Crystal record: HfZrTi2Ta4Ge4 (Amm2)

HfZrTi2Ta4Ge4 was derived from HfTiTa2Ge2 (I4mm) by replacing 50% of the Hf by Zr in an ordered pattern.

Method
We optimised the atoms and lattice with plane-wave r2SCAN in our DFT code, keeping the symmetry. For comparison we relaxed it with the hybrid HSE06 (our DFT code), PBEsol (our DFT code) and the hybrid HSEsol+SOC (our DFT code).

Computing times, on virtual CPUs of a shared AMD EPYC server
Method | k-points | One run
r2SCAN (our DFT code) | 6×6×6 | 3.2 min on 1 CPU
PBEsol (our DFT code) | 6×6×6 | 2.2 min on 1 CPU
LAK (VASP) | 6×6×6 | not given
HSEsol+SOC (our DFT code) | 6×6×6 | 14 min on 16 CPUs
HSE06 (our DFT code) | 6×6×6 | 3.4 min on 8 CPUs
One run is the wall time to compute the 12-atom cell from scratch, at fixed geometry with those k-points, plus any analysis of its bands, orbitals and charges, which differs between methods.

HSE06 tends to make a metal's bands too wide and its moments too large, so a GGA is often nearer to measurement. HSEsol+SOC tends to make a metal's bands too wide and its moments too large, so a GGA is often nearer to measurement. HSEsol is HSE06's screened hybrid on PBEsol in place of PBE. The density of states is a broadened average over interpolated bands, and can be 20% or more from the value at the Fermi level itself.

Properties
Formation energy (eV/atom): r2SCAN gives −0.582, HSE06 gives −0.614, PBEsol gives −0.576
Volume per atom (Å³): r2SCAN gives 17.78, HSE06 gives 17.72, PBEsol gives 17.41, HSEsol+SOC gives 17.32
Density of states within 0.4 eV of E_F (states/eV per atom): r2SCAN gives 0.51, HSE06 gives 0.40, PBEsol gives 0.56, HSEsol+SOC gives 0.40

It has no band gap in r2SCAN, and the states at the Fermi level are mainly Ta d and Ti d. It has none in HSEsol+SOC or HSE06 either.

Stability
At 0 K, r2SCAN finds it unstable, with imaginary vibration at the zone centre (down to 41i cm⁻¹).

Structure
The crystal is orthorhombic (Amm2). Its primitive cell in POSCAR format:
HfZrTi2Ta4Ge4
1.0
3.83 3.83 0
3.8301 -3.8301 0
1.915 1.915 -7.2736
Ti Ge Zr Hf Ta
2 4 1 1 4
Direct
0.35 0 0.3001
0.8501 0.5 0.2998
0.038 0.5 0.924
0.538 0 0.924
0.3148 0.5 0.3703
0.8136 0 0.3727
0.9988 0 0.0023
0.5002 0.5 0.9997
0.9277 0.2503 0.6446
0.4278 0.7497 0.6446
0.4278 0.2503 0.6446
0.9277 0.7497 0.6446